Mn2Pb (P-62m)

Mn2Pb was derived from Mn2Ge (P-62m) by replacing Ge by Pb.

The geometry is from PBEsol (VASP, 500 eV cutoff) under symmetry constraints. Single-point runs followed with r2SCAN (GPAW). Values from the machine-learned potential MACE-MPA-0 follow a separate relaxation.

Computing times, on virtual CPUs of a shared Intel Xeon server
Method | k-points | One run
PBEsol (VASP) | 6×6×10 | not given
r2SCAN (GPAW) | 6×6×10 | 7.3 min on 8 CPUs
SCAN+rVV10 (VASP) | 6×6×10 | not given
MACE-MPA-0 | n/a | under 1 s on 1 CPU
PBEsol+DMFT (w2dynamics) | 12×6×6 | not given
One run is the wall time to compute the 9-atom cell from scratch, at fixed geometry with those k-points, plus any analysis of its bands, orbitals and charges, which differs between methods. DMFT's k-points and times are for primitive cells, which can have fewer atoms, and one run covers its bands and all the iterations of its loop.

A machine-learned potential finds that this structure, once disturbed, distorts and gains at least 62 meV per atom. The formation energy's elemental references include antiferromagnetic fcc Mn. The density of states is a broadened average over interpolated bands, and can be 20% or more from the value at the Fermi level itself. Bulk Mn2Pb was computed with parallel spins. At its relaxed geometry under PBEsol, one antiparallel start ends within 15 meV per magnetic atom, so the true order is left open.

The crystal is hexagonal (P-62m). Its primitive cell in POSCAR format:
Mn2Pb
1.0
7.455 0 0
-3.7275 6.4562 0
0 0 3.2033
Mn Pb
6 3
Direct
0 0.6248 0
0.6248 0 0
0.3752 0.3752 0
0 0.2913 0.5
0.2913 0 0.5
0.7087 0.7087 0.5
0 0 0
0.6667 0.3333 0.5
0.3333 0.6667 0.5

At 0 K, MACE-MPA-0 finds it unstable, with imaginary vibration in a supercell of 36 atoms (down to 38i cm⁻¹). In PBEsol it is unstable against its elements.

Property | Method and value
Formation energy (eV/atom) | PBEsol gives 0.622, MACE-MPA-0 gives 0.507
Spin moment per atom (μB) | PBEsol gives 2.16, r2SCAN gives 2.43
Volume per atom (Å³) | PBEsol gives 17.13, MACE-MPA-0 gives 18.24
Bulk modulus (GPa) | MACE-MPA-0 gives 63
Density of states at E_F (states/eV per atom) | PBEsol gives 0.87, r2SCAN gives 0.65

It has no band gap in PBEsol, and the states at the Fermi level are mainly Mn d. Dynamical mean-field theory (PBEsol+DMFT in w2dynamics; U = 6 eV and J = 0.76 eV on Mn d) describes the paramagnet at 600 K. Such results depend on U and J. The paramagnet is a bad metal, in which d electrons of Mn scatter too strongly to form quasiparticles, so it has no mass enhancement. It has unscreened d moments of up to 3.5 μB.